Relaxed structures: Hf4SeS

One point defect at a time was put into Hf4SeS: S vacancy; Se-on-S antisite; O interstitial. The perfect cell has 24 atoms. Its lattice was held, and the atoms relaxed.

Hf4SeS (P-6m2), relaxed in PBEsol:
{"group": "P-6m2", "cell": {"a": 3.37, "c": 11.93}, "sites": [["Hf", "2g", 0, 0, 0.3539], ["Hf", "2i", "2/3", "1/3", 0.1592], ["S", "1d", "1/3", "2/3", 0.5], ["Se", "1c", "1/3", "2/3", 0]]}

A neutral S vacancy in Hf4SeS (P-6m2), 24-atom cell, relaxed in r2SCAN:
{"group": "P-6m2", "cell": {"a": 6.821, "c": 11.985}, "sites": [["Hf", "2h", "1/3", "2/3", 0.3534], ["Hf", "2i", "2/3", "1/3", 0.1641], ["Hf", "6n", 0.1668, 0.3336, 0.1597], ["Hf", "6n", 0.3222, 0.1611, 0.3558], ["S", "3k", 0.5, 0.0001, 0.5], ["Se", "1a", 0, 0, 0], ["Se", "3j", 0.501, 0.0019, 0]]}

A neutral S vacancy in Hf4SeS (P-6m2), 24-atom cell, relaxed in PBEsol:
{"group": "P-6m2", "cell": {"a": 6.739, "c": 11.93}, "sites": [["Hf", "2h", "1/3", "2/3", 0.3543], ["Hf", "2i", "2/3", "1/3", 0.1646], ["Hf", "6n", 0.1666, 0.3332, 0.1598], ["Hf", "6n", 0.3209, 0.1605, 0.3577], ["S", "3k", 0.0003, 0.5002, 0.5], ["Se", "1a", 0, 0, 0], ["Se", "3j", 0.5012, 0.0024, 0]]}

A neutral Se-on-S antisite in Hf4SeS (P-6m2), 24-atom cell, relaxed in r2SCAN:
{"group": "P-6m2", "cell": {"a": 6.821, "c": 11.985}, "sites": [["Hf", "2h", "1/3", "2/3", 0.3532], ["Hf", "2i", "2/3", "1/3", 0.1567], ["Hf", "6n", 0.1668, 0.3335, 0.1588], ["Hf", "6n", 0.3393, 0.1696, 0.35], ["S", "3k", 0.5007, 0.0013, 0.5], ["Se", "1a", 0, 0, 0], ["Se", "1b", 0, 0, 0.5], ["Se", "3j", 0.0013, 0.5007, 0]]}

A neutral Se-on-S antisite in Hf4SeS (P-6m2), 24-atom cell, relaxed in PBEsol:
{"group": "P-6m2", "cell": {"a": 6.739, "c": 11.93}, "sites": [["Hf", "2h", "1/3", "2/3", 0.3544], ["Hf", "2i", "2/3", "1/3", 0.1564], ["Hf", "6n", 0.1668, 0.3336, 0.1588], ["Hf", "6n", 0.3398, 0.1699, 0.3507], ["S", "3k", 0.5008, 0.0016, 0.5], ["Se", "1a", 0, 0, 0], ["Se", "1b", 0, 0, 0.5], ["Se", "3j", 0.0017, 0.5008, 0]]}

A neutral O interstitial in Hf4SeS (P-6m2), 24-atom cell, relaxed in r2SCAN:
{"group": "P3m1", "cell": {"a": 6.821, "c": 11.985}, "sites": [["Hf", "1a", 0, 0, 0.3587], ["Hf", "1a", 0, 0, 0.6458], ["Hf", "1b", "1/3", "2/3", 0.1579], ["Hf", "1b", "1/3", "2/3", 0.8393], ["Hf", "3d", 0.0032, 0.5016, 0.3532], ["Hf", "3d", 0.3321, 0.166, 0.8388], ["Hf", "3d", 0.3459, 0.173, 0.1575], ["Hf", "3d", 0.5003, 0.0007, 0.6466], ["O", "1a", 0, 0, 0.186], ["S", "1c", "2/3", "1/3", 0.4989], ["S", "3d", 0.1679, 0.3357, 0.5007], ["Se", "1c", "2/3", "1/3", 0.9952], ["Se", "3d", 0.1687, 0.3374, 0.9957]]}

A neutral O interstitial in Hf4SeS (P-6m2), 24-atom cell, relaxed in PBEsol:
{"group": "P3m1", "cell": {"a": 6.739, "c": 11.93}, "sites": [["Hf", "1a", 0, 0, 0.36], ["Hf", "1a", 0, 0, 0.6447], ["Hf", "1b", "1/3", "2/3", 0.158], ["Hf", "1b", "1/3", "2/3", 0.8393], ["Hf", "3d", 0.0026, 0.5013, 0.3546], ["Hf", "3d", 0.3317, 0.1659, 0.8387], ["Hf", "3d", 0.3472, 0.1736, 0.1569], ["Hf", "3d", 0.5004, 0.0008, 0.6456], ["O", "1a", 0, 0, 0.1864], ["S", "1c", "2/3", "1/3", 0.4993], ["S", "3d", 0.168, 0.3361, 0.5007], ["Se", "1c", "2/3", "1/3", 0.9942], ["Se", "3d", 0.1688, 0.3377, 0.9958]]}
